Computed properties of GaBS2 (P-6m2)

The starting structure is that of GaTe (P6_3/mmc), with half of the Ga replaced by B and Te replaced by S in one ordered arrangement.

VASP relaxed the cell in rev-vdW-DF2, with PBE PAW potentials (B, S, Ga_d), a 520 eV cutoff, Gaussian smearing of 0.02 eV. That geometry also served for the hybrid HSE06@PBE (GPAW) and GLLB-SC (GPAW). A copy was also relaxed with LDA (GPAW).

Computing times, on virtual CPUs of a shared server
Method | k-points | One run
rev-vdW-DF2 (VASP) | 8×8×2 | not given
LDA (GPAW) | 8×8×2 | 22 s on 2 CPUs
GLLB-SC (GPAW) | 8×8×2 | 28 s on 2 CPUs
HSE06@PBE (GPAW) | 5×5×1 | 22 s on 2 CPUs
One run is the wall time to compute the 8-atom cell from scratch, at fixed geometry with those k-points, plus any analysis of its bands, orbitals and charges, which differs between methods.

The HSE06@PBE k-mesh misses a band edge, which was reached by a step of 0.47 eV along the rev-vdW-DF2 bands. The formation energy's elemental references include the S8 molecule.

Property | rev-vdW-DF2 | HSE06@PBE | GLLB-SC | LDA
Band gap (eV) | 1.42 | 2.09 | 2.33 | 1.06
Formation energy (eV/atom) | −0.455 | n/a | n/a | −0.443
Volume per atom (Å³) | 17.26 | n/a | n/a | 16.51
Harmonic-mean electron mass (m_e) | 0.514 | n/a | 0.562 | 0.463
Harmonic-mean hole mass (m_e) | 0.79 | n/a | n/a | 0.73
Highest TO phonon at Γ (cm⁻¹) | 963 | n/a | n/a | 975

In rev-vdW-DF2 the gap is indirect; the valence edge is mainly S p; the conduction edge is mainly Ga p and S p.

At 0 K, rev-vdW-DF2 finds no imaginary vibration at the zone centre.

Hexagonal, P-6m2 (No. 187), with a = 3.287 Å, c = 14.760 Å
B 2i (2/3, 1/3, 0.0584)
S 2i (2/3, 1/3, 0.3334), 2g (0, 0, 0.1139)
Ga 2g (0, 0, 0.4174)